Relaxed structures: WMo3S6Te2

Biaxial strain was applied to WMo3S6Te2 in the (0001) plane. Positive strain is tensile. The atoms and the rest of the lattice relaxed, so that the only stress is the imposed one.

WMo3S6Te2 (P3m1), -1.2% biaxial strain in the (0001) plane, relaxed in r2SCAN+rVV10:
{"group": "P3m1", "cell": {"a": 3.22, "c": 25.99}, "sites": [["Mo", "1b", "1/3", "2/3", 0.881], ["Mo", "1c", "2/3", "1/3", 0.1187], ["Mo", "1c", "2/3", "1/3", 0.6445], ["S", "1b", "1/3", "2/3", 0.0595], ["S", "1b", "1/3", "2/3", 0.178], ["S", "1b", "1/3", "2/3", 0.7027], ["S", "1c", "2/3", "1/3", 0.2973], ["S", "1c", "2/3", "1/3", 0.8217], ["S", "1c", "2/3", "1/3", 0.9403], ["Te", "1b", "1/3", "2/3", 0.5696], ["Te", "1c", "2/3", "1/3", 0.4309], ["W", "1b", "1/3", "2/3", 0.3558]]}

WMo3S6Te2 (P3m1), -1.2% biaxial strain in the (0001) plane, relaxed in rVV10:
{"group": "P3m1", "cell": {"a": 3.267, "c": 26.018}, "sites": [["Mo", "1b", "1/3", "2/3", 0.8813], ["Mo", "1c", "2/3", "1/3", 0.1184], ["Mo", "1c", "2/3", "1/3", 0.6456], ["S", "1b", "1/3", "2/3", 0.0584], ["S", "1b", "1/3", "2/3", 0.1784], ["S", "1b", "1/3", "2/3", 0.7045], ["S", "1c", "2/3", "1/3", 0.2954], ["S", "1c", "2/3", "1/3", 0.8214], ["S", "1c", "2/3", "1/3", 0.9413], ["Te", "1b", "1/3", "2/3", 0.5695], ["Te", "1c", "2/3", "1/3", 0.4311], ["W", "1b", "1/3", "2/3", 0.3547]]}

WMo3S6Te2 (P3m1), +1.2% biaxial strain in the (0001) plane, relaxed in r2SCAN+rVV10:
{"group": "P3m1", "cell": {"a": 3.298, "c": 25.715}, "sites": [["Mo", "1b", "1/3", "2/3", 0.881], ["Mo", "1c", "2/3", "1/3", 0.1188], ["Mo", "1c", "2/3", "1/3", 0.6445], ["S", "1b", "1/3", "2/3", 0.0597], ["S", "1b", "1/3", "2/3", 0.1778], ["S", "1b", "1/3", "2/3", 0.7023], ["S", "1c", "2/3", "1/3", 0.2977], ["S", "1c", "2/3", "1/3", 0.8219], ["S", "1c", "2/3", "1/3", 0.94], ["Te", "1b", "1/3", "2/3", 0.5702], ["Te", "1c", "2/3", "1/3", 0.4303], ["W", "1b", "1/3", "2/3", 0.3558]]}

WMo3S6Te2 (P3m1), +1.2% biaxial strain in the (0001) plane, relaxed in rVV10:
{"group": "P3m1", "cell": {"a": 3.346, "c": 25.725}, "sites": [["Mo", "1b", "1/3", "2/3", 0.8813], ["Mo", "1c", "2/3", "1/3", 0.1185], ["Mo", "1c", "2/3", "1/3", 0.6455], ["S", "1b", "1/3", "2/3", 0.0587], ["S", "1b", "1/3", "2/3", 0.1782], ["S", "1b", "1/3", "2/3", 0.704], ["S", "1c", "2/3", "1/3", 0.296], ["S", "1c", "2/3", "1/3", 0.8215], ["S", "1c", "2/3", "1/3", 0.941], ["Te", "1b", "1/3", "2/3", 0.5699], ["Te", "1c", "2/3", "1/3", 0.4307], ["W", "1b", "1/3", "2/3", 0.3548]]}

WMo3S6Te2 (P3m1), +2.4% biaxial strain in the (0001) plane, relaxed in r2SCAN+rVV10:
{"group": "P3m1", "cell": {"a": 3.337, "c": 25.596}, "sites": [["Mo", "1b", "1/3", "2/3", 0.8809], ["Mo", "1c", "2/3", "1/3", 0.1189], ["Mo", "1c", "2/3", "1/3", 0.6444], ["S", "1b", "1/3", "2/3", 0.06], ["S", "1b", "1/3", "2/3", 0.1778], ["S", "1b", "1/3", "2/3", 0.702], ["S", "1c", "2/3", "1/3", 0.298], ["S", "1c", "2/3", "1/3", 0.822], ["S", "1c", "2/3", "1/3", 0.9398], ["Te", "1b", "1/3", "2/3", 0.5704], ["Te", "1c", "2/3", "1/3", 0.4301], ["W", "1b", "1/3", "2/3", 0.3558]]}

WMo3S6Te2 (P3m1), +2.4% biaxial strain in the (0001) plane, relaxed in rVV10:
{"group": "P3m1", "cell": {"a": 3.386, "c": 25.591}, "sites": [["Mo", "1b", "1/3", "2/3", 0.8811], ["Mo", "1c", "2/3", "1/3", 0.1186], ["Mo", "1c", "2/3", "1/3", 0.6455], ["S", "1b", "1/3", "2/3", 0.0589], ["S", "1b", "1/3", "2/3", 0.1782], ["S", "1b", "1/3", "2/3", 0.7037], ["S", "1c", "2/3", "1/3", 0.2963], ["S", "1c", "2/3", "1/3", 0.8215], ["S", "1c", "2/3", "1/3", 0.9408], ["Te", "1b", "1/3", "2/3", 0.5701], ["Te", "1c", "2/3", "1/3", 0.4305], ["W", "1b", "1/3", "2/3", 0.3548]]}

WMo3S6Te2 (P3m1), +2.4% biaxial strain in the (0001) plane, other dimensions held, relaxed in r2SCAN+rVV10:
{"group": "P3m1", "cell": {"a": 3.337, "c": 25.852}, "sites": [["Mo", "1b", "1/3", "2/3", 0.8808], ["Mo", "1c", "2/3", "1/3", 0.1189], ["Mo", "1c", "2/3", "1/3", 0.6444], ["S", "1b", "1/3", "2/3", 0.0605], ["S", "1b", "1/3", "2/3", 0.1773], ["S", "1b", "1/3", "2/3", 0.7014], ["S", "1c", "2/3", "1/3", 0.2987], ["S", "1c", "2/3", "1/3", 0.8225], ["S", "1c", "2/3", "1/3", 0.9392], ["Te", "1b", "1/3", "2/3", 0.571], ["Te", "1c", "2/3", "1/3", 0.4294], ["W", "1b", "1/3", "2/3", 0.3559]]}

WMo3S6Te2 (P3m1), +2.4% biaxial strain in the (0001) plane, other dimensions held, relaxed in rVV10:
{"group": "P3m1", "cell": {"a": 3.386, "c": 25.872}, "sites": [["Mo", "1b", "1/3", "2/3", 0.8812], ["Mo", "1c", "2/3", "1/3", 0.1185], ["Mo", "1c", "2/3", "1/3", 0.6454], ["S", "1b", "1/3", "2/3", 0.0595], ["S", "1b", "1/3", "2/3", 0.1776], ["S", "1b", "1/3", "2/3", 0.7031], ["S", "1c", "2/3", "1/3", 0.2969], ["S", "1c", "2/3", "1/3", 0.8221], ["S", "1c", "2/3", "1/3", 0.9402], ["Te", "1b", "1/3", "2/3", 0.5707], ["Te", "1c", "2/3", "1/3", 0.4298], ["W", "1b", "1/3", "2/3", 0.3549]]}
